Crystal record: Pb3SeSI2 (Cm)

Pb3SeSI2 was modelled from Pb3S2I2 (C2/m) by making a 1 + 1 superlattice of S and Se (100) planes (on the ordered crystal's own axes).

We optimised the atoms and lattice with plane-wave r2SCAN in VASP, keeping the symmetry. We then ran the hybrid HSE06 (VASP) on the result. For comparison we relaxed it with PBEsol (VASP).

Computing times, on virtual CPUs of a shared Intel Xeon server
Method | k-points | One run
r2SCAN (VASP) | 6×6×3 | not given
r2SCAN (GPAW) | 6×6×3 | 14 min on 8 CPUs
PBEsol (VASP) | 6×6×3 | not given
GLLB-SC (GPAW) | 6×6×3 | 2.9 min on 2 CPUs
TASK (GPAW) | 6×6×3 | 8.5 min on 4 CPUs
HSE06 (VASP) | 4×4×2 | not given
One run is the wall time to compute the 7-atom cell from scratch, at fixed geometry with those k-points, plus any analysis of its bands, orbitals and charges, which differs between methods.

Spin-orbit coupling is left out of the properties listed below, though the crystal holds I and Pb. The formation energy's elemental references include the I2 molecule and the S8 molecule.

The crystal is monoclinic (Cm). Its primitive cell in POSCAR format:
Pb3SeSI2
1.0
-4.3511 0 0
2.1755 1.1016 -7.0528
0 -8.3457 0.0392
Se S I Pb
1 1 2 3
Direct
0.6302 0.2605 0.9181
0.3627 0.7255 0.0751
0.8852 0.7705 0.6369
0.1214 0.2429 0.3666
0.9956 0.9913 0.0056
0.7626 0.5252 0.2161
0.2421 0.4842 0.7816

Property | r2SCAN | HSE06 | PBEsol
Band gap (eV) | 1.70 | 1.94 | 1.19
Formation energy (eV/atom) | −0.769 | n/a | −0.642
Volume per atom (Å³) | 36.56 | n/a | 34.58
Harmonic-mean electron mass (m_e) | n/a | n/a | 0.287
Harmonic-mean hole mass (m_e) | 0.46 | n/a | 0.39

In r2SCAN the gap is direct; the valence edge is mainly Se p, Pb s and S p; the conduction edge is mainly Pb p. GLLB-SC in the program GPAW disagrees on the band gap, giving 2.49 eV. TASK in the program GPAW disagrees on the band gap, giving 2.46 eV.

At 0 K, the machine-learned potential PET-MAD-S 1.6 finds no imaginary vibration in a supercell of 14 atoms.